Relaxed structures: YS

Hydrostatic pressure was applied to YS. The atoms and the lattice relaxed at each pressure.

YS (Fm-3m), at 0.5 GPa, relaxed in r2SCAN (VASP):
{"group": "Fm-3m", "cell": {"a": 5.514}, "sites": [["S", "4a", 0, 0, 0], ["Y", "4b", 0, 0, 0.5]]}

YS (Fm-3m), at 1 GPa, relaxed in r2SCAN (VASP):
{"group": "Fm-3m", "cell": {"a": 5.505}, "sites": [["S", "4a", 0, 0, 0], ["Y", "4b", 0, 0, 0.5]]}

YS (Fm-3m), at 1.5 GPa, relaxed in PBEsol (VASP):
{"group": "Fm-3m", "cell": {"a": 5.432}, "sites": [["S", "4a", 0, 0, 0], ["Y", "4b", 0, 0, 0.5]]}

YS (Fm-3m), at 1.5 GPa, relaxed in LDA (Quantum ESPRESSO):
{"group": "Fm-3m", "cell": {"a": 5.393}, "sites": [["S", "4a", 0, 0, 0], ["Y", "4b", 0, 0, 0.5]]}

YS (Fm-3m), at 1.5 GPa, relaxed in r2SCAN (VASP):
{"group": "Fm-3m", "cell": {"a": 5.497}, "sites": [["S", "4a", 0, 0, 0], ["Y", "4b", 0, 0, 0.5]]}

YS (Fm-3m), at 1.5 GPa, relaxed in PBE (CP2K):
{"group": "Fm-3m", "cell": {"a": 5.5}, "sites": [["S", "4a", 0, 0, 0], ["Y", "4b", 0, 0, 0.5]]}
